Crystal record: Ta2MoCN2 (P-6m2)

Ta2MoCN2 was built from Ta2WCN2 (P-6m2; itself made from TaN by substitution) by replacing W by Mo.

How was it computed?
VASP relaxed the cell in PBEsol, with PBE PAW potentials (C, N, Mo_sv, Ta_pv), a 520 eV cutoff, Gaussian smearing of 0.1 eV. A copy was also relaxed with the machine-learned potential PET-OMat-S.

Computing times, on virtual CPUs of a shared server
Method | k-points | One run
PBEsol (VASP) | 14×14×4 | 2.3 min on 1 CPU
r2SCAN (VASP) | 14×14×4 | 4.1 min on 2 CPUs
PET-OMat-S | n/a | under 1 s on 1 CPU
One run is the wall time to compute the 6-atom cell from scratch, at fixed geometry with those k-points, plus any analysis of its bands, orbitals and charges, which differs between methods.

The formation energy's elemental references include diamond-cubic C. The plasma energy is the unscreened one, from the bands' slopes on the Fermi surface, which was sampled on a fine grid of its own, and not on the k-mesh. It is not the plasmon's energy, which is shifted by transitions between bands. Among metals that have been measured, Drude fits to optical data mostly come within 10% of such values for simple and noble metals. They are up to about 40% lower for transition metals and their compounds, and lower still for strongly correlated ones. The mean over directions is a root mean square, and can be far from the value in any one direction: here the values in the basal plane and along c differ by a factor of up to 3.4. Spin-orbit coupling can matter with Ta: in tests on metals with 5d elements, it lowered the plasma energy by 5% typically and 17% at most. The product ρλ of resistivity and mean free path follows from the Fermi surface alone, which was sampled on a fine grid of its own, and not on the k-mesh. It assumes one mean free path λ for all electrons, and gives neither ρ nor λ by itself. The smaller it is, the less resistivity a thin film's or wire's surfaces add. As a guide to real films it is rough: among metals that have been measured, fits to resistivity against thickness match it for some, and are larger for most, at times tenfold. The mean over directions is a harmonic one, and can be far from the value in any one direction: here the values in the basal plane and along c differ more than tenfold. Spin-orbit coupling can matter with Ta: in tests on W and Pt, it raised ρλ by 10 to 25%.

Where are the atoms?
The crystal is hexagonal (P-6m2). Its primitive cell in POSCAR format:
Ta2MoCN2
1.0
2.9305 0 0
-1.4653 2.5379 0
0 0 8.5456
C N Ta Mo
1 2 2 1
Direct
0.6667 0.3333 0
0.6667 0.3333 0.6586
0.6667 0.3333 0.3414
0 0 0.8334
0 0 0.1666
0 0 0.5

What does the calculation predict?
Method | Formation energy (eV/atom) | Volume per atom (Å³) | Drude plasma energy (mean over directions), in eV | Resistivity times mean free path, ρλ (mean over directions), in 10⁻¹⁶ Ω m²
PBEsol | −0.795 | 10.59 | 2.69 | 21.0
PET-OMat-S | −0.677 | 10.85 | n/a | n/a

It has no band gap in PBEsol, and the states at the Fermi level are mainly Ta d and Mo d.

What is known of its stability?
At 0 K, PET-OMat-S finds no imaginary vibration in a supercell of 24 atoms.